Crystal record: Co5Al (P-62m)

The starting structure is a calculated one from the Alexandria database (agm003195530).

How was it computed?
VASP relaxed the cell in PBEsol, with PBE PAW potentials (Al, Co), a 450 eV cutoff, Gaussian smearing of 0.1 eV. A copy was also relaxed with the machine-learned potential PET-OMat-S.

Computing times, on virtual CPUs of a shared Intel Xeon server
Method | k-points | One run
PBEsol (VASP) | 10×10×9 | not given
MS-PBEl (VASP) | 10×10×9 | not given
r2SCAN (GPAW) | 10×10×9 | 2.8 min on 8 CPUs
PET-OMat-S | n/a | under 1 s on 1 CPU
PBEsol+DMFT (w2dynamics) | 16×16×16 | not given
One run is the wall time to compute the 6-atom cell from scratch, at fixed geometry with those k-points, plus any analysis of its bands, orbitals and charges, which differs between methods. DMFT's k-points and times are for primitive cells, which can have fewer atoms, and one run covers its bands and all the iterations of its loop.

The anisotropy is the energy with the spins across an axis, as a mean over such directions, less that with them along it. Here that axis is the crystal's main axis of symmetry. It is the spin-orbit part alone, with no dipolar or shape energy, for a perfectly ordered crystal at 0 K, from the magnetic force theorem on a finer k-mesh than the one listed (in the first method, 17×17×16). In tests on 17 metals, PBEsol gave the measured sign for 16, but came within a factor of two for only 10. Bulk Co5Al was computed with parallel spins. At its relaxed geometry under PBEsol, the lower of two antiparallel starts ends about 80 meV per magnetic atom higher, and no other order was tried.

What does the calculation predict?
Property | PBEsol | PET-OMat-S
Formation energy (eV/atom) | −0.127 | −0.129
Spin moment per atom (μB) | 1.10 | n/a
Volume per atom (Å³) | 10.70 | 11.17
Magnetocrystalline anisotropy (positive for an easy axis), in meV/atom | 0.002 | n/a

It has no band gap in PBEsol, and the states at the Fermi level are mainly Co d. r2SCAN in the program GPAW disagrees on the spin moment per atom, giving 1.38 μB. Dynamical mean-field theory (PBEsol+DMFT in w2dynamics; U = 7.3 eV and J = 0.88 eV on Co d) describes the paramagnet at 600 K. Such results depend on U and J. The paramagnet is a Fermi liquid. It has a mass enhancement of 1.9 and no large unscreened d moment.

What is known of its stability?
At 0 K, PBEsol finds no imaginary vibration at the zone centre.

Where are the atoms?
The crystal is hexagonal (P-62m). Its primitive cell in extended XYZ format, in Å:
6
Lattice="-2.1469 3.7185 0 -2.1469 -3.7185 0 0 0 4.0215" pbc="T T T"
Al 0 0 0
Co -2.147 -1.24 0
Co -2.147 1.24 0
Co -0.73 1.264 2.011
Co -2.834 0 2.011
Co -0.73 -1.264 2.011